Crystal record: Zr3In3Al2 (P-62m)

This crystal was derived from Ti3In3Al2 (P-62m) by replacing Ti by Zr.

The geometry is from r2SCAN (our DFT code, 500 eV cutoff) under symmetry constraints. Values from the hybrid HSE06 (our DFT code), PBEsol (our DFT code) and the machine-learned potential SevenNet-l3i5 follow a separate relaxation.

Computing times, on virtual CPUs of a shared AMD EPYC server
Method | k-points | One run
r2SCAN (our DFT code) | 6×6×11 | 60 s on 1 CPU
r2SCAN (VASP) | 6×6×11 | not given
PBEsol (our DFT code) | 6×6×11 | 30 s on 1 CPU
r2SCAN+SOC (our DFT code) | 6×6×11 | 3.7 min on 4 CPUs
HSE06 (our DFT code) | 5×5×9 | 68 s on 4 CPUs
SevenNet-l3i5 | n/a | under 1 s on 1 CPU
One run is the wall time to compute the 8-atom cell from scratch, at fixed geometry with those k-points, plus any analysis of its bands, orbitals and charges, which differs between methods.

A machine-learned potential finds that this structure, once disturbed, distorts and gains at least 5 meV per atom. HSE06 tends to make a metal's bands too wide and its moments too large, so a GGA is often nearer to measurement. The density of states is a broadened average over interpolated bands, and can be 20% or more from the value at the Fermi level itself.

Property | Method and value
Formation energy (eV/atom) | r2SCAN gives −0.403, HSE06 gives −0.398, PBEsol gives −0.355, SevenNet-l3i5 gives −0.342
Volume per atom (Å³) | r2SCAN gives 20.97, HSE06 gives 20.88, PBEsol gives 20.45, SevenNet-l3i5 gives 21.08
Bulk modulus (GPa) | HSE06 gives 97, PBEsol gives 98, SevenNet-l3i5 gives 90
Density of states at E_F (states/eV per atom) | r2SCAN gives 0.57, HSE06 gives 0.50, PBEsol gives 0.64
Shear modulus (GPa) | HSE06 gives 63, PBEsol gives 55, SevenNet-l3i5 gives 33
Debye temperature from elasticity (K) | HSE06 gives 368, PBEsol gives 345, SevenNet-l3i5 gives 269

It has no band gap in r2SCAN, and the states at the Fermi level are mainly Zr d. It has none in HSE06 either.

At 0 K, PBEsol finds no imaginary vibration at the zone centre.

data_Zr3In3Al2
_symmetry_space_group_name_H-M 'P-62m'
_symmetry_Int_Tables_number 189
_cell_length_a 7.627
_cell_length_b 7.627
_cell_length_c 3.33
_cell_angle_alpha 90
_cell_angle_beta 90
_cell_angle_gamma 120
loop_
_atom_site_label
_atom_site_fract_x
_atom_site_fract_y
_atom_site_fract_z
Al1 0.3333 0.6667 0.5
Zr1 0 0.6 0
In1 0 0.2411 0.5